Relaxed structures: Cd5Hg2S6Se

One point defect at a time was put into Cd5Hg2S6Se: Cd vacancy (site 3 of 5); S-on-Hg antisite (next to 4 S); Cd-on-Hg antisite (next to 4 S). The perfect cell has 28 atoms. Its lattice was held, and the atoms relaxed.

Cd5Hg2S6Se (Imm2), relaxed in r2SCAN:
{"group": "Imm2", "cell": {"a": 4.195, "b": 4.197, "c": 41.418}, "sites": [["Cd", "2a", 0, 0, 0.2883], ["Cd", "2a", 0, 0, 0.4282], ["Cd", "2a", 0, 0, 0.7182], ["Cd", "2a", 0, 0, 0.8583], ["Cd", "2a", 0, 0, 0.9981], ["Hg", "2a", 0, 0, 0.1402], ["Hg", "2a", 0, 0, 0.5687], ["S", "2b", 0, 0.5, 0.1045], ["S", "2b", 0, 0.5, 0.2533], ["S", "2b", 0, 0.5, 0.3932], ["S", "2b", 0, 0.5, 0.5329], ["S", "2b", 0, 0.5, 0.8233], ["S", "2b", 0, 0.5, 0.9631], ["Se", "2b", 0, 0.5, 0.6797]]}

Cd5Hg2S6Se (Imm2), relaxed in PBEsol:
{"group": "Imm2", "cell": {"a": 4.158, "b": 4.159, "c": 41.045}, "sites": [["Cd", "2b", 0, 0.5, 0.2884], ["Cd", "2b", 0, 0.5, 0.4282], ["Cd", "2b", 0, 0.5, 0.7183], ["Cd", "2b", 0, 0.5, 0.8583], ["Cd", "2b", 0, 0.5, 0.9981], ["Hg", "2b", 0, 0.5, 0.1402], ["Hg", "2b", 0, 0.5, 0.5687], ["S", "2a", 0, 0, 0.1044], ["S", "2a", 0, 0, 0.2534], ["S", "2a", 0, 0, 0.3932], ["S", "2a", 0, 0, 0.5329], ["S", "2a", 0, 0, 0.8233], ["S", "2a", 0, 0, 0.9631], ["Se", "2a", 0, 0, 0.6796]]}

A neutral Cd vacancy (site 3 of 5) in Cd5Hg2S6Se (Imm2), 28-atom cell, spin-polarized, relaxed in r2SCAN:
27
Lattice="-4.1968 4.1953 0 -4.1968 -4.1953 0 2.0984 2.0976 20.7088" pbc="T T T"
S -4.196 -2.104 1.365
S -4.197 2.104 1.365
Hg -2.098 -2.098 2.829
Hg -2.098 2.098 2.826
S -6.294 -0.001 4.332
S -2.1 0.001 4.332
Hg -4.197 0 5.82
Hg 0 0 5.814
Se -4.194 -2.099 7.446
Se -4.2 2.099 7.446
Cd -2.098 -2.098 9.084
Cd -2.098 2.098 9.073
S -2.099 0.004 10.496
S -2.098 4.191 10.496
Cd -4.197 0 12.01
Cd 0 0 12.01
S -4.211 2.098 13.385
S 0.015 2.097 13.385
Cd -2.098 -2.098 14.797
S -2.098 -0.063 16.294
S -2.098 4.258 16.294
Cd -4.197 0 17.675
Cd 0 0 17.675
S -4.187 2.098 19.177
S -0.009 2.098 19.177
Cd -2.098 -2.098 20.584
Cd -2.098 2.098 20.608

A neutral Cd vacancy (site 3 of 5) in Cd5Hg2S6Se (Imm2), 28-atom cell, spin-polarized, relaxed in PBEsol:
27
Lattice="-4.1594 4.158 0 -4.1594 -4.158 0 2.0797 2.079 20.5226" pbc="T T T"
S -4.159 -2.08 1.325
S -4.159 2.08 1.325
Hg -2.08 -2.079 2.784
Hg -2.08 2.079 2.784
S -6.239 0 4.291
S -2.08 0 4.291
Hg -4.159 0 5.776
Hg 0 0 5.775
Se -4.16 -2.079 7.408
Se -4.159 2.079 7.408
Cd -2.08 -2.079 9.045
Cd -2.08 2.079 9.045
S -2.08 0 10.455
S -2.08 4.158 10.455
Cd -4.159 0 11.978
Cd 0 0 11.978
S -4.134 2.079 13.335
S -0.025 2.079 13.335
Cd -2.08 -2.079 14.699
S -2.08 0.019 16.071
S -2.08 4.139 16.071
Cd -4.159 0 17.436
Cd 0 0 17.436
S -4.159 2.079 18.951
S -0.001 2.079 18.951
Cd -2.08 -2.079 20.361
Cd -2.08 2.079 20.364

A neutral S-on-Hg antisite (next to 4 S) in Cd5Hg2S6Se (Imm2), 28-atom cell, relaxed in r2SCAN (doubtful: the cell, or its vacuum, may be too small for this result):
28
Lattice="-4.1968 4.1953 0 -4.1968 -4.1953 0 2.0984 2.0976 20.7088" pbc="T T T"
S -4.068 -2.132 1.031
S -3.48 2.08 1.243
S -5.806 -1.718 2.102
Hg -2.644 -2.181 4.187
S -2.603 0.143 4.392
S -6.853 -0.284 4.56
Hg -4.728 -0.02 5.933
Hg -0.667 -0.014 6.013
Se -4.401 -2.112 7.572
Se -4.429 2.064 7.563
Cd -2.3 2.102 9.116
Cd -2.294 -2.131 9.152
S -2.201 -0.004 10.544
S -2.197 4.173 10.58
Cd -4.28 0.011 11.978
Cd -0.111 -0.001 11.969
S -4.158 2.108 13.402
S 0.046 2.098 13.384
Cd -6.258 2.103 14.809
Cd -2.042 2.135 14.797
S -1.947 0.025 16.204
S -1.886 4.215 16.242
Cd -4.032 4.203 17.568
Cd -3.988 0.092 17.695
S 0.336 2.099 18.988
S -3.871 2.201 19.111
Cd -6.011 1.96 20.461
Cd -1.698 2.114 20.454

A neutral S-on-Hg antisite (next to 4 S) in Cd5Hg2S6Se (Imm2), 28-atom cell, relaxed in PBEsol (doubtful: the cell, or its vacuum, may be too small for this result):
28
Lattice="-4.1594 4.158 0 -4.1594 -4.158 0 2.0797 2.079 20.5226" pbc="T T T"
S -4.018 -2.108 1.069
S -3.477 2.073 1.258
S -5.774 -1.685 2.13
Hg -2.617 -2.167 4.109
S -2.56 0.151 4.32
S -6.775 -0.301 4.488
Hg -4.649 -0.027 5.845
Hg -0.63 -0.027 5.93
Se -4.376 -2.097 7.481
Se -4.403 2.035 7.477
Cd -2.292 2.08 9.023
Cd -2.291 -2.113 9.058
S -2.186 -0.007 10.44
S -2.184 4.133 10.474
Cd -4.247 0.01 11.866
Cd -0.114 -0.003 11.859
S -4.123 2.087 13.281
S 0.042 2.079 13.263
Cd -6.205 2.086 14.679
Cd -2.026 2.114 14.67
S -1.928 0.024 16.069
S -1.873 4.178 16.102
Cd -3.995 4.169 17.431
Cd -3.956 0.095 17.543
S 0.333 2.089 18.834
S -3.829 2.178 18.957
Cd -5.954 1.961 20.294
Cd -1.677 2.095 20.301

A neutral Cd-on-Hg antisite (next to 4 S) in Cd5Hg2S6Se (Imm2), 28-atom cell, relaxed in r2SCAN:
28
Lattice="-4.1968 4.1953 0 -4.1968 -4.1953 0 2.0984 2.0976 20.7088" pbc="T T T"
S -4.217 -2.098 1.379
S -4.177 2.098 1.379
Hg -2.098 -2.098 2.838
Cd -2.098 2.098 2.855
S -6.295 -0.009 4.313
S -2.098 0.009 4.313
Hg -4.197 0 5.798
Hg 0 0 5.798
Se -4.196 -2.098 7.433
Se -4.197 2.098 7.433
Cd -2.098 -2.098 9.032
Cd -2.098 2.098 9.03
S -2.098 0 10.487
S -2.098 4.195 10.487
Cd -4.197 0 11.94
Cd 0 0 11.94
S -4.197 2.098 13.39
S 0 2.097 13.39
Cd -2.098 -2.098 14.84
Cd -2.098 2.098 14.84
S -2.099 0 16.29
S -2.097 4.195 16.29
Cd -4.197 0 17.742
Cd 0 0 17.738
S -4.197 2.099 19.19
S 0 2.096 19.19
Cd -2.098 -2.098 20.64
Cd -2.098 2.098 20.64

A neutral Cd-on-Hg antisite (next to 4 S) in Cd5Hg2S6Se (Imm2), 28-atom cell, relaxed in PBEsol:
28
Lattice="-4.1594 4.158 0 -4.1594 -4.158 0 2.0797 2.079 20.5226" pbc="T T T"
S -4.178 -2.079 1.366
S -4.141 2.079 1.366
Hg -2.08 -2.079 2.811
Cd -2.08 2.079 2.828
S -6.239 -0.008 4.274
S -2.08 0.008 4.274
Hg -4.159 0 5.743
Hg 0 0 5.743
Se -4.159 -2.079 7.365
Se -4.16 2.079 7.365
Cd -2.08 -2.079 8.954
Cd -2.08 2.079 8.952
S -2.08 0 10.394
S -2.08 4.158 10.394
Cd -4.159 0 11.834
Cd 0 0 11.833
S -4.159 2.079 13.27
S 0 2.079 13.27
Cd -2.08 -2.079 14.707
Cd -2.08 2.079 14.707
S -2.081 0 16.144
S -2.079 4.158 16.144
Cd -4.159 0 17.582
Cd 0 0 17.578
S -4.159 2.081 19.017
S 0 2.077 19.017
Cd -2.08 -2.079 20.454
Cd -2.08 2.079 20.454
